Relaxed structures: NbAl3

In NbAl3, one Al atom in 27 (site 1 of 2) was replaced by Ag or Sb. All runs used one cell of 36 atoms, in which the atoms and the lattice relaxed.

Ag substituting for Al (site 1 of 2) in NbAl3 (I4/mmm), 1 in 27, relaxed in r2SCAN:
{"group": "I4/mmm", "cell": {"a": 11.538, "c": 8.596}, "sites": [["Ag", "2b", 0, 0, 0.5], ["Al", "4d", 0, 0.5, 0.25], ["Al", "8h", 0.1649, 0.1649, 0], ["Al", "8j", 0, 0.3322, 0.5], ["Al", "16k", 0.1666, 0.3334, 0.25], ["Al", "16n", 0, 0.1667, 0.2531], ["Nb", "2a", 0, 0, 0], ["Nb", "8h", 0.1716, 0.1716, 0.5], ["Nb", "8i", 0, 0.334, 0]]}

Ag substituting for Al (site 1 of 2) in NbAl3 (I4/mmm), 1 in 27, relaxed in PBEsol:
{"group": "I4/mmm", "cell": {"a": 11.506, "c": 8.58}, "sites": [["Ag", "2b", 0, 0, 0.5], ["Al", "4d", 0, 0.5, 0.25], ["Al", "8h", 0.1648, 0.1648, 0], ["Al", "8j", 0, 0.3323, 0.5], ["Al", "16k", 0.1666, 0.3334, 0.25], ["Al", "16n", 0, 0.1664, 0.2536], ["Nb", "2a", 0, 0, 0], ["Nb", "8h", 0.1715, 0.1715, 0.5], ["Nb", "8i", 0, 0.334, 0]]}

Ag substituting for Al (site 1 of 2) in NbAl3 (I4/mmm), 1 in 27, relaxed in HSE06:
{"group": "I4/mmm", "cell": {"a": 11.52, "c": 8.606}, "sites": [["Ag", "2b", 0, 0, 0.5], ["Al", "4d", 0, 0.5, 0.25], ["Al", "8h", 0.1649, 0.1649, 0], ["Al", "8j", 0, 0.3321, 0.5], ["Al", "16k", 0.1666, 0.3334, 0.25], ["Al", "16n", 0, 0.1667, 0.2533], ["Nb", "2a", 0, 0, 0], ["Nb", "8h", 0.1718, 0.1718, 0.5], ["Nb", "8i", 0, 0.334, 0]]}

Sb substituting for Al (site 1 of 2) in NbAl3 (I4/mmm), 1 in 27, relaxed in r2SCAN:
{"group": "I4/mmm", "cell": {"a": 11.554, "c": 8.621}, "sites": [["Al", "4d", 0, 0.5, 0.25], ["Al", "8h", 0.1665, 0.1665, 0], ["Al", "8j", 0, 0.3341, 0.5], ["Al", "16k", 0.1667, 0.3333, 0.25], ["Al", "16n", 0, 0.1694, 0.244], ["Nb", "2a", 0, 0, 0], ["Nb", "8h", 0.1678, 0.1678, 0.5], ["Nb", "8i", 0, 0.3334, 0], ["Sb", "2b", 0, 0, 0.5]]}

Sb substituting for Al (site 1 of 2) in NbAl3 (I4/mmm), 1 in 27, relaxed in PBEsol:
{"group": "I4/mmm", "cell": {"a": 11.519, "c": 8.613}, "sites": [["Al", "4d", 0, 0.5, 0.25], ["Al", "8h", 0.1665, 0.1665, 0], ["Al", "8j", 0, 0.334, 0.5], ["Al", "16k", 0.1667, 0.3333, 0.25], ["Al", "16n", 0, 0.1693, 0.2441], ["Nb", "2a", 0, 0, 0], ["Nb", "8h", 0.1678, 0.1678, 0.5], ["Nb", "8i", 0, 0.3334, 0], ["Sb", "2b", 0, 0, 0.5]]}

Sb substituting for Al (site 1 of 2) in NbAl3 (I4/mmm), 1 in 27, relaxed in HSE06:
{"group": "I4/mmm", "cell": {"a": 11.531, "c": 8.629}, "sites": [["Al", "4d", 0, 0.5, 0.25], ["Al", "8h", 0.1665, 0.1665, 0.5], ["Al", "8i", 0, 0.3341, 0], ["Al", "16k", 0.1667, 0.3333, 0.25], ["Al", "16n", 0, 0.1692, 0.2559], ["Nb", "2b", 0, 0, 0.5], ["Nb", "8h", 0.1677, 0.1677, 0], ["Nb", "8j", 0, 0.3333, 0.5], ["Sb", "2a", 0, 0, 0]]}
